Tetragonal Fe2PtPd5 from first principles

Fe2PtPd5 was built from Mn2PtNi5 (P4/mmm; itself made from MnNi3 by substitution) by replacing Ni by Pd, then replacing Mn by Fe.

PBEsol: plane-wave DFT (VASP), gave the structure
PET-OMat-S: machine-learned potential, relaxed for itself
LDA (VWN): all-electron DFT (FLEUR), at the PBEsol geometry

Computing times, on virtual CPUs of a shared Intel Xeon server
Method | k-points | One run
PBEsol (VASP) | 9×9×5 | not given
LDA (VWN) (FLEUR) | 9×9×5 | 9.6 min on 2 CPUs
PET-OMat-S | n/a | under 1 s on 1 CPU
One run is the wall time to compute the 8-atom cell from scratch, at fixed geometry with those k-points, plus any analysis of its bands, orbitals and charges, which differs between methods.

The density of states is a broadened average over interpolated bands, and can be 20% or more from the value at the Fermi level itself. Bulk Fe2PtPd5 was computed with parallel spins. At its relaxed geometry under PBEsol, one antiparallel start ends about 115 meV per magnetic atom higher, and no other order was tried.

data_Fe2PtPd5
_symmetry_space_group_name_H-M 'P4/mmm'
_symmetry_Int_Tables_number 123
_cell_length_a 3.822
_cell_length_b 3.822
_cell_length_c 7.688
_cell_angle_alpha 90
_cell_angle_beta 90
_cell_angle_gamma 90
loop_
_atom_site_label
_atom_site_fract_x
_atom_site_fract_y
_atom_site_fract_z
Fe1 0 0 0
Fe2 0 0 0.5
Pd1 0 0.5 0.2508
Pd2 0.5 0.5 0.5
Pt1 0.5 0.5 0

Property | Method and value
Formation energy (eV/atom) | PBEsol gives −0.099, PET-OMat-S gives −0.129
Spin moment per atom (μB) | PBEsol gives 1.07, LDA (VWN) gives 1.05
Volume per atom (Å³) | PBEsol gives 14.04, PET-OMat-S gives 14.72
Bulk modulus (GPa) | PET-OMat-S gives 154
Density of states at E_F (states/eV per atom) | PBEsol gives 0.97, LDA (VWN) gives 1.08

It has no band gap in PBEsol, and the states at the Fermi level are mainly Pd d and Fe d.

At 0 K, PET-OMat-S finds no imaginary vibration in a supercell of 32 atoms.